Relaxed structures: AlInSb2

The Al and In atoms of AlInSb2 were arranged in different patterns on the sites that they share. All patterns used one cell of 16 atoms with 8 of these sites, and the atoms and the lattice relaxed.

AlInSb2 (Ima2), relaxed in LDA (GPAW):
{"group": "Ima2", "cell": {"a": 8.85, "b": 8.848, "c": 12.518}, "sites": [["Al", "4a", 0, 0, 0.0004], ["Al", "4b", 0.25, 0.2487, 0.2501], ["In", "4a", 0, 0, 0.4993], ["In", "4b", 0.25, 0.7489, 0.75], ["Sb", "4b", 0.25, 0.0073, 0.1211], ["Sb", "4b", 0.25, 0.0083, 0.6291], ["Sb", "8c", 0.0078, 0.242, 0.8749]]}

AlInSb2 (F-43m), relaxed in LDA (GPAW):
{"group": "F-43m", "cell": {"a": 12.519}, "sites": [["Al", "16e", 0.1247, 0.1247, 0.8753], ["In", "16e", 0.1258, 0.1258, 0.3742], ["Sb", "4a", 0, 0, 0], ["Sb", "4b", 0, 0, 0.5], ["Sb", "24g", 0.008, 0.25, 0.75]]}

AlInSb2 (R3m), relaxed in LDA (GPAW):
{"group": "R3m", "cell": {"a": 4.426, "c": 21.676}, "sites": [["Al", "3a", 0, 0, 0.0005], ["In", "3a", 0, 0, 0.4993], ["Sb", "3a", 0, 0, 0.3711], ["Sb", "3a", 0, 0, 0.8791]]}
